Relaxed structures: MgNi4Zn

One point defect at a time was put into MgNi4Zn: Ni-on-Zn antisite; B interstitial. The perfect cell has 24 atoms. Its lattice was held, and the atoms relaxed.

MgNi4Zn (F-43m), relaxed in r2SCAN:
{"group": "F-43m", "cell": {"a": 6.645}, "sites": [["Mg", "4a", 0, 0, 0], ["Ni", "16e", 0.1247, 0.1247, 0.3753], ["Zn", "4d", 0.25, 0.25, 0.75]]}

MgNi4Zn (F-43m), relaxed in PBEsol:
{"group": "F-43m", "cell": {"a": 6.632}, "sites": [["Mg", "4a", 0, 0, 0], ["Ni", "16e", 0.1247, 0.1247, 0.3753], ["Zn", "4d", 0.25, 0.25, 0.75]]}

MgNi4Zn (F-43m), relaxed in r2SCAN+rVV10:
{"group": "F-43m", "cell": {"a": 6.623}, "sites": [["Mg", "4a", 0, 0, 0], ["Ni", "16e", 0.1247, 0.1247, 0.3753], ["Zn", "4d", 0.25, 0.25, 0.75]]}

A neutral Ni-on-Zn antisite in MgNi4Zn (F-43m), 24-atom cell, relaxed in r2SCAN:
{"group": "P-43m", "cell": {"a": 6.645}, "sites": [["Mg", "4e", 0.2548, 0.2548, 0.7452], ["Ni", "1b", 0.5, 0.5, 0.5], ["Ni", "4e", 0.1253, 0.1253, 0.1253], ["Ni", "12i", 0.1254, 0.3746, 0.3746], ["Zn", "3d", 0, 0, 0.5]]}

A neutral Ni-on-Zn antisite in MgNi4Zn (F-43m), 24-atom cell, relaxed in PBEsol:
{"group": "P-43m", "cell": {"a": 6.632}, "sites": [["Mg", "4e", 0.2547, 0.2547, 0.7453], ["Ni", "1b", 0.5, 0.5, 0.5], ["Ni", "4e", 0.1253, 0.1253, 0.1253], ["Ni", "12i", 0.1254, 0.3747, 0.3747], ["Zn", "3d", 0, 0, 0.5]]}

A neutral Ni-on-Zn antisite in MgNi4Zn (F-43m), 24-atom cell, relaxed in r2SCAN+rVV10:
{"group": "P-43m", "cell": {"a": 6.623}, "sites": [["Mg", "4e", 0.2547, 0.2547, 0.7453], ["Ni", "1b", 0.5, 0.5, 0.5], ["Ni", "4e", 0.1253, 0.1253, 0.1253], ["Ni", "12i", 0.1254, 0.3746, 0.3746], ["Zn", "3d", 0, 0, 0.5]]}

A neutral B interstitial in MgNi4Zn (F-43m), 24-atom cell, relaxed in r2SCAN:
25
Lattice="0 6.6449 0 0 0 6.6449 6.6449 0 0" pbc="T T T"
Mg 6.555 0.089 0.101
Mg 3.463 3.183 0.303
Ni 0.813 2.567 0.815
Ni 4.08 5.833 0.82
Ni 2.42 0.843 0.88
Ni 5.801 4.224 0.882
Zn 1.674 4.968 0.982
Zn 5.071 1.575 1.706
Ni 2.367 2.619 2.629
Ni 4.022 4.28 2.633
Ni 0.889 0.764 2.652
Ni 5.883 5.751 2.659
Ni 1.615 5.032 3.224
Mg 3.42 0.114 3.28
Mg 6.535 3.223 3.28
Ni 4.259 2.389 4.003
Ni 5.867 0.775 4.349
B 0.572 6.096 4.342
Ni 2.765 3.865 4.713
Zn 1.586 1.772 5.116
Zn 4.86 5.056 5.115
Ni 0.586 4.377 5.53
Ni 2.281 6.049 5.535
Ni 4.077 0.895 5.849
Ni 5.752 2.571 5.847

A neutral B interstitial in MgNi4Zn (F-43m), 24-atom cell, relaxed in PBEsol:
25
Lattice="0 6.6317 0 0 0 6.6317 6.6317 0 0" pbc="T T T"
Mg 6.544 0.086 0.102
Mg 3.461 3.172 0.318
Ni 0.813 2.56 0.808
Ni 4.074 5.821 0.813
Ni 2.412 0.837 0.88
Ni 5.793 4.218 0.882
Zn 1.674 4.956 0.971
Zn 5.072 1.561 1.702
Ni 2.353 2.621 2.629
Ni 4.007 4.282 2.634
Ni 0.89 0.762 2.655
Ni 5.872 5.738 2.66
Ni 1.619 5.015 3.214
Mg 3.41 0.12 3.271
Mg 6.517 3.22 3.271
Ni 4.254 2.382 3.981
Ni 5.853 0.776 4.347
B 0.572 6.081 4.328
Ni 2.764 3.851 4.716
Zn 1.575 1.765 5.102
Zn 4.853 5.052 5.101
Ni 0.582 4.368 5.514
Ni 2.277 6.039 5.518
Ni 4.063 0.899 5.836
Ni 5.735 2.57 5.835

A neutral B interstitial in MgNi4Zn (F-43m), 24-atom cell, relaxed in r2SCAN+rVV10:
25
Lattice="0 6.6229 0 0 0 6.6229 6.6229 0 0" pbc="T T T"
Mg 6.534 0.088 0.101
Mg 3.45 3.174 0.308
Ni 0.809 2.556 0.811
Ni 4.067 5.814 0.813
Ni 2.413 0.84 0.879
Ni 5.782 4.209 0.879
Zn 1.668 4.953 0.981
Zn 5.055 1.568 1.698
Ni 0.888 0.761 2.644
Ni 2.354 2.615 2.622
Ni 4.007 4.27 2.624
Ni 5.864 5.733 2.646
Ni 1.612 5.012 3.216
Mg 3.408 0.114 3.268
Mg 6.511 3.214 3.268
Ni 4.245 2.379 3.981
Ni 5.846 0.775 4.333
B 0.565 6.069 4.334
Ni 2.764 3.852 4.705
Zn 1.578 1.766 5.095
Zn 4.851 5.043 5.095
Ni 0.59 4.353 5.515
Ni 2.276 6.029 5.518
Ni 4.06 0.896 5.828
Ni 5.728 2.564 5.826
